Relaxed structures: NbTiSi

In NbTiSi, a fraction x of the Ti atoms was replaced by Ta. Every composition used one cell of 12 atoms with 4 of these sites, and the atoms and the lattice relaxed.

NbTiSi (I4/mmm), relaxed in r2SCAN+SOC:
{"group": "I4/mmm", "cell": {"a": 3.622, "c": 14.402}, "sites": [["Nb", "4e", 0, 0, 0.1811], ["Si", "4e", 0, 0, 0.3661], ["Ti", "4c", 0, 0.5, 0]]}

NbTiSi (I4/mmm), relaxed in HSE03:
{"group": "I4/mmm", "cell": {"a": 3.614, "c": 14.358}, "sites": [["Nb", "4e", 0, 0, 0.1812], ["Si", "4e", 0, 0, 0.3662], ["Ti", "4c", 0, 0.5, 0]]}

Nb4TaTi3Si4 (C2/m), relaxed in PBEsol:
{"group": "C2/m", "cell": {"a": 5.129, "b": 14.265, "c": 5.129, "beta": 90.8}, "sites": [["Nb", "8j", 0.2487, 0.18, 0.2484], ["Si", "8j", 0.2475, 0.3651, 0.2528], ["Ta", "2a", 0, 0, 0], ["Ti", "2b", 0, 0.5, 0], ["Ti", "2c", 0, 0, 0.5], ["Ti", "2d", 0, 0.5, 0.5]]}

Nb4TaTi3Si4 (C2/m), relaxed in r2SCAN+SOC:
{"group": "C2/m", "cell": {"a": 5.171, "b": 14.318, "c": 5.172, "beta": 90.73}, "sites": [["Nb", "8j", 0.249, 0.1796, 0.2486], ["Si", "8j", 0.248, 0.3652, 0.2524], ["Ta", "2a", 0, 0, 0], ["Ti", "2b", 0, 0.5, 0], ["Ti", "2c", 0, 0, 0.5], ["Ti", "2d", 0, 0.5, 0.5]]}

Nb2TaTiSi2 (Immm), relaxed in r2SCAN:
{"group": "Immm", "cell": {"a": 3.624, "b": 3.749, "c": 14.264}, "sites": [["Nb", "4i", 0, 0, 0.1784], ["Si", "4i", 0, 0, 0.3642], ["Ta", "2b", 0, 0.5, 0.5], ["Ti", "2d", 0, 0.5, 0]]}

Nb2TaTiSi2 (Immm), relaxed in PBEsol:
{"group": "Immm", "cell": {"a": 3.589, "b": 3.727, "c": 14.208}, "sites": [["Nb", "4i", 0, 0, 0.1789], ["Si", "4i", 0, 0, 0.3641], ["Ta", "2b", 0, 0.5, 0.5], ["Ti", "2d", 0, 0.5, 0]]}

Nb2TaTiSi2 (Immm), relaxed in r2SCAN+SOC:
{"group": "Immm", "cell": {"a": 3.627, "b": 3.748, "c": 14.255}, "sites": [["Nb", "4i", 0, 0, 0.1783], ["Si", "4i", 0, 0, 0.3642], ["Ta", "2b", 0, 0.5, 0.5], ["Ti", "2d", 0, 0.5, 0]]}

Nb2TaTiSi2 (Immm), relaxed in HSE06:
{"group": "Immm", "cell": {"a": 3.604, "b": 3.754, "c": 14.213}, "sites": [["Nb", "4i", 0, 0, 0.1785], ["Si", "4i", 0, 0, 0.3641], ["Ta", "2b", 0, 0.5, 0.5], ["Ti", "2d", 0, 0.5, 0]]}

Nb2TaTiSi2 (Immm), relaxed in HSE03:
{"group": "Immm", "cell": {"a": 3.609, "b": 3.753, "c": 14.221}, "sites": [["Nb", "4i", 0, 0, 0.1785], ["Si", "4i", 0, 0, 0.3641], ["Ta", "2b", 0, 0.5, 0.5], ["Ti", "2d", 0, 0.5, 0]]}

Nb4Ta3TiSi4 (C2/m), relaxed in PBEsol:
{"group": "C2/m", "cell": {"a": 5.235, "b": 14.157, "c": 5.235, "beta": 93.32}, "sites": [["Nb", "8j", 0.2465, 0.322, 0.7543], ["Si", "8j", 0.2452, 0.1371, 0.7447], ["Ta", "2a", 0, 0, 0], ["Ta", "2b", 0, 0.5, 0], ["Ta", "2d", 0, 0.5, 0.5], ["Ti", "2c", 0, 0, 0.5]]}

Nb4Ta3TiSi4 (C2/m), relaxed in r2SCAN+SOC:
{"group": "C2/m", "cell": {"a": 5.274, "b": 14.202, "c": 5.273, "beta": 92.24}, "sites": [["Nb", "8j", 0.2481, 0.3226, 0.7527], ["Si", "8j", 0.2468, 0.1369, 0.7462], ["Ta", "2a", 0, 0, 0], ["Ta", "2b", 0, 0.5, 0], ["Ta", "2d", 0, 0.5, 0.5], ["Ti", "2c", 0, 0, 0.5]]}

NbTaSi (I4/mmm), relaxed in r2SCAN:
{"group": "I4/mmm", "cell": {"a": 3.754, "c": 14.197}, "sites": [["Nb", "4e", 0, 0, 0.1775], ["Si", "4e", 0, 0, 0.3619], ["Ta", "4c", 0, 0.5, 0]]}

NbTaSi (I4/mmm), relaxed in PBEsol:
{"group": "I4/mmm", "cell": {"a": 3.731, "c": 14.138}, "sites": [["Nb", "4e", 0, 0, 0.1776], ["Si", "4e", 0, 0, 0.3618], ["Ta", "4c", 0, 0.5, 0]]}

NbTaSi (started in I4/mmm), relaxed in r2SCAN+SOC:
{"group": "Fmmm", "cell": {"a": 5.313, "b": 5.314, "c": 14.172}, "sites": [["Nb", "8i", 0, 0, 0.1772], ["Si", "8i", 0, 0, 0.3619], ["Ta", "8e", 0.25, 0.25, 0]]}

NbTaSi (started in I4/mmm), relaxed in HSE06:
{"group": "Fmmm", "cell": {"a": 5.299, "b": 5.3, "c": 14.153}, "sites": [["Nb", "8i", 0, 0, 0.1778], ["Si", "8i", 0, 0, 0.3617], ["Ta", "8e", 0.25, 0.25, 0]]}

NbTaSi (I4/mmm), relaxed in HSE03:
{"group": "I4/mmm", "cell": {"a": 3.749, "c": 14.162}, "sites": [["Nb", "4e", 0, 0, 0.1778], ["Si", "4e", 0, 0, 0.3617], ["Ta", "4c", 0, 0.5, 0]]}
